Relaxed structures: Hf3Zr3GeSi2

Biaxial strain was applied to Hf3Zr3GeSi2 in the (11-20) plane. Positive strain is tensile. Indices refer to the conventional cell of the ordered crystal (P-62m). The atoms and the rest of the lattice relaxed, so that the only stress is the imposed one.

Hf3Zr3GeSi2 (P-62m), relaxed in HSE06:
{"group": "P-62m", "cell": {"a": 7.371, "c": 3.736}, "sites": [["Ge", "1a", 0, 0, 0], ["Hf", "3f", 0, 0.5941, 0], ["Si", "2d", "1/3", "2/3", 0.5], ["Zr", "3g", 0, 0.2597, 0.5]]}

Hf3Zr3GeSi2 (P-62m), +0.5% biaxial strain in the (11-20) plane, relaxed in r2SCAN:
{"group": "Amm2", "cell": {"a": 3.752, "b": 12.847, "c": 7.354}, "sites": [["Ge", "2a", 0, 0, 0.9999], ["Hf", "2a", 0, 0, 0.5939], ["Hf", "4d", 0, 0.2031, 0.2031], ["Si", "4e", 0.5, 0.167, 0.4996], ["Zr", "2b", 0.5, 0, 0.2613], ["Zr", "4e", 0.5, 0.1302, 0.8699]]}

Hf3Zr3GeSi2 (P-62m), +0.5% biaxial strain in the (11-20) plane, relaxed in PBEsol:
{"group": "Amm2", "cell": {"a": 3.712, "b": 12.756, "c": 7.299}, "sites": [["Ge", "2a", 0, 0, 0], ["Hf", "2a", 0, 0, 0.5944], ["Hf", "4d", 0, 0.2028, 0.2027], ["Si", "4e", 0.5, 0.167, 0.4995], ["Zr", "2b", 0.5, 0, 0.2622], ["Zr", "4e", 0.5, 0.1307, 0.8695]]}

Hf3Zr3GeSi2 (P-62m), +0.5% biaxial strain in the (11-20) plane, relaxed in HSE06:
{"group": "Amm2", "cell": {"a": 3.754, "b": 12.833, "c": 7.347}, "sites": [["Ge", "2a", 0, 0, 0.9999], ["Hf", "2a", 0, 0, 0.5939], ["Hf", "4d", 0, 0.203, 0.203], ["Si", "4e", 0.5, 0.167, 0.4996], ["Zr", "2b", 0.5, 0, 0.2599], ["Zr", "4e", 0.5, 0.1296, 0.8705]]}

Hf3Zr3GeSi2 (P-62m), +1% biaxial strain in the (11-20) plane, relaxed in r2SCAN:
{"group": "Amm2", "cell": {"a": 3.77, "b": 12.911, "c": 7.327}, "sites": [["Ge", "2a", 0, 0, 0.9999], ["Hf", "2a", 0, 0, 0.5937], ["Hf", "4d", 0, 0.2031, 0.2031], ["Si", "4e", 0.5, 0.1673, 0.4991], ["Zr", "2b", 0.5, 0, 0.2615], ["Zr", "4e", 0.5, 0.13, 0.8702]]}

Hf3Zr3GeSi2 (P-62m), +1% biaxial strain in the (11-20) plane, relaxed in PBEsol:
{"group": "Amm2", "cell": {"a": 3.731, "b": 12.819, "c": 7.271}, "sites": [["Ge", "2a", 0, 0, 0.9999], ["Hf", "2a", 0, 0, 0.5942], ["Hf", "4d", 0, 0.2029, 0.2028], ["Si", "4e", 0.5, 0.1673, 0.499], ["Zr", "2b", 0.5, 0, 0.2625], ["Zr", "4e", 0.5, 0.1304, 0.8699]]}

Hf3Zr3GeSi2 (P-62m), +1% biaxial strain in the (11-20) plane, relaxed in HSE06:
{"group": "Amm2", "cell": {"a": 3.773, "b": 12.896, "c": 7.322}, "sites": [["Ge", "2a", 0, 0, 0.9999], ["Hf", "2a", 0, 0, 0.5937], ["Hf", "4d", 0, 0.203, 0.2031], ["Si", "4e", 0.5, 0.1673, 0.4992], ["Zr", "2b", 0.5, 0, 0.2601], ["Zr", "4e", 0.5, 0.1293, 0.8708]]}

Hf3Zr3GeSi2 (P-62m), +1.5% biaxial strain in the (11-20) plane, relaxed in r2SCAN:
{"group": "Amm2", "cell": {"a": 3.789, "b": 12.975, "c": 7.3}, "sites": [["Ge", "2a", 0, 0, 0], ["Hf", "2a", 0, 0, 0.5936], ["Hf", "4d", 0, 0.2032, 0.2032], ["Si", "4e", 0.5, 0.1676, 0.4986], ["Zr", "2b", 0.5, 0, 0.262], ["Zr", "4e", 0.5, 0.1297, 0.8705]]}

Hf3Zr3GeSi2 (P-62m), +1.5% biaxial strain in the (11-20) plane, relaxed in PBEsol:
{"group": "Amm2", "cell": {"a": 3.749, "b": 12.883, "c": 7.242}, "sites": [["Ge", "2a", 0, 0, 0.0001], ["Hf", "2a", 0, 0, 0.594], ["Hf", "4d", 0, 0.203, 0.2028], ["Si", "4e", 0.5, 0.1676, 0.4984], ["Zr", "2b", 0.5, 0, 0.263], ["Zr", "4e", 0.5, 0.1301, 0.8702]]}

Hf3Zr3GeSi2 (P-62m), +1.5% biaxial strain in the (11-20) plane, relaxed in HSE06:
{"group": "Amm2", "cell": {"a": 3.791, "b": 12.96, "c": 7.297}, "sites": [["Ge", "2a", 0, 0, 0.9999], ["Hf", "2a", 0, 0, 0.5935], ["Hf", "4d", 0, 0.2031, 0.2032], ["Si", "4e", 0.5, 0.1676, 0.4988], ["Zr", "2b", 0.5, 0, 0.2605], ["Zr", "4e", 0.5, 0.1289, 0.871]]}

Hf3Zr3GeSi2 (P-62m), +1.5% biaxial strain in the (11-20) plane, other dimensions held, relaxed in r2SCAN:
{"group": "Amm2", "cell": {"a": 3.789, "b": 12.975, "c": 7.381}, "sites": [["Ge", "2a", 0, 0, 0.9998], ["Hf", "2a", 0, 0, 0.5937], ["Hf", "4d", 0, 0.2031, 0.2032], ["Si", "4e", 0.5, 0.1672, 0.4992], ["Zr", "2b", 0.5, 0, 0.2611], ["Zr", "4e", 0.5, 0.1299, 0.8703]]}

Hf3Zr3GeSi2 (P-62m), +1.5% biaxial strain in the (11-20) plane, other dimensions held, relaxed in PBEsol:
{"group": "Amm2", "cell": {"a": 3.749, "b": 12.883, "c": 7.328}, "sites": [["Ge", "2a", 0, 0, 0.9999], ["Hf", "2a", 0, 0, 0.5942], ["Hf", "4d", 0, 0.2029, 0.2028], ["Si", "4e", 0.5, 0.1672, 0.4992], ["Zr", "2b", 0.5, 0, 0.2621], ["Zr", "4e", 0.5, 0.1303, 0.8699]]}

Hf3Zr3GeSi2 (P-62m), +1.5% biaxial strain in the (11-20) plane, other dimensions held, relaxed in HSE06:
{"group": "Amm2", "cell": {"a": 3.791, "b": 12.96, "c": 7.372}, "sites": [["Ge", "2a", 0, 0, 0.9997], ["Hf", "2a", 0, 0, 0.5937], ["Hf", "4d", 0, 0.203, 0.2031], ["Si", "4e", 0.5, 0.1672, 0.4994], ["Zr", "2b", 0.5, 0, 0.2597], ["Zr", "4e", 0.5, 0.1292, 0.8709]]}
